Relaxed structures: TbCuSb2

Films of TbCuSb2 were cut with (100) or (101) faces. Each has the bulk's composition, and bare surfaces. The in-plane lattice was held at the bulk's, and all atoms relaxed.

TbCuSb2 (P4/nmm), spin-polarized, relaxed in PBEsol:
{"group": "P4/nmm", "origin": 2, "cell": {"a": 4.281, "c": 9.53}, "sites": [["Cu", "2a", 0.25, 0.75, 0], ["Sb", "2b", 0.25, 0.75, 0.5], ["Sb", "2c", 0.25, 0.25, 0.1608], ["Tb", "2c", 0.25, 0.25, 0.7537]]}

The (100) surface of TbCuSb2 (P4/nmm), 8.6 Å film, spin-polarized, relaxed in PBEsol:
16
Lattice="4.281 0 0 0 9.5301 0 0 0 19.4216" pbc="T T F"
Sb 0 1.06 6.286
Sb 2.141 4.84 6.435
Tb 0 7.299 6.701
Cu 2.141 9.443 6.943
Tb 2.141 2.398 8.426
Sb 0 4.822 8.526
Cu 0 9.486 8.727
Sb 2.141 7.784 8.853
Sb 0 1.746 10.568
Cu 2.141 0.044 10.695
Sb 2.141 4.709 10.896
Tb 0 7.132 10.995
Cu 0 0.087 12.479
Tb 2.141 2.231 12.721
Sb 0 4.69 12.987
Sb 2.141 8.471 13.136

The (101) surface of TbCuSb2 (P4/nmm), 7.8 Å film, spin-polarized, relaxed in PBEsol:
16
Lattice="10.4475 0 0 0 4.281 0 0 0 20.1134" pbc="T T F"
Sb 8.682 0 6.558
Sb 4.018 0 6.974
Cu 9.372 2.141 7.705
Tb 6.504 2.141 7.896
Tb 1.095 0 8.22
Sb 3.49 2.141 8.891
Cu 8.702 0 9.262
Sb 6.239 0 10.062
Sb 10.271 2.141 10.051
Cu 7.807 2.141 10.852
Sb 2.572 0 11.222
Tb 4.967 2.141 11.893
Tb 10.005 0 12.217
Cu 7.138 0 12.408
Sb 2.044 2.141 13.139
Sb 7.827 2.141 13.555
